Crystal record: LiAcPH (P4/nmm)

The starting structure is a calculated one from the Alexandria database (agm005180787).

How was it computed?
HSE06: hybrid DFT (our DFT code), gave the structure
r2SCAN: meta-GGA DFT (our DFT code), relaxed for itself
r2SCAN+SOC: meta-GGA DFT (our DFT code), at the HSE06 geometry
SevenNet-0: machine-learned potential, relaxed for itself

Computing times, on virtual CPUs of a shared Intel Xeon server
Method | k-points | One run
HSE06 (our DFT code) | 9×9×5 | 2.2 min on 8 CPUs
HSE06 (VASP) | 4×4×2 | not given
r2SCAN (our DFT code) | 9×9×5 | 3.5 min on 1 CPU
r2SCAN+SOC (our DFT code) | 9×9×5 | 5.5 min on 1 CPU
mBEEF (VASP) | 9×9×5 | not given
DD-r2SCANH (our DFT code) | 5×5×3 | 2.1 min on 2 CPUs
SevenNet-0 | n/a | under 1 s on 1 CPU
One run is the wall time to compute the 8-atom cell from scratch, at fixed geometry with those k-points, plus any analysis of its bands, orbitals and charges, which differs between methods. One run of DD-r2SCANH (our DFT code) leaves out the run for its permittivity. Semilocal runs correct the energies, forces and stresses of HSE06 (VASP) for a coarse k-mesh, and a single run's time leaves them out.

The formation energy's elemental references include orthorhombic P.

Where are the atoms?
Tetragonal, P4/nmm (No. 129, origin choice 1), with a = 4.128 Å, c = 8.580 Å
H 2b (0, 0, 1/2)
Li 2a (0, 0, 0)
P 2c (0, 1/2, 0.180)
Ac 2c (1/2, 0, 0.321)

What does the calculation predict?
Property | Method and value
Band gap (eV) | HSE06 gives 1.19, r2SCAN gives 1.03, r2SCAN+SOC gives 0.99
Formation energy (eV/atom) | HSE06 gives −1.081, r2SCAN gives −1.113, SevenNet-0 gives −0.906
Volume per atom (Å³) | HSE06 gives 18.28, r2SCAN gives 18.54, SevenNet-0 gives 18.07
Bulk modulus (GPa) | SevenNet-0 gives 60
Harmonic-mean electron mass (m_e) | r2SCAN gives 0.290
Harmonic-mean hole mass (m_e) | r2SCAN gives 0.55
Shear modulus (GPa) | SevenNet-0 gives 30
Debye temperature from elasticity (K) | SevenNet-0 gives 278
Highest TO phonon at Γ (cm⁻¹) | SevenNet-0 gives 912

In HSE06 the gap is indirect; the valence edge is mainly P p; the conduction edge is mainly Ac d. PBEsol in our DFT code disagrees on the band gap, giving 0.32 eV. All-electron PBEsol in the program FLEUR disagrees on the band gap, giving 0.56 eV.

What is known of its stability?
At 0 K, PBEsol in our DFT code finds no imaginary vibration at the zone centre.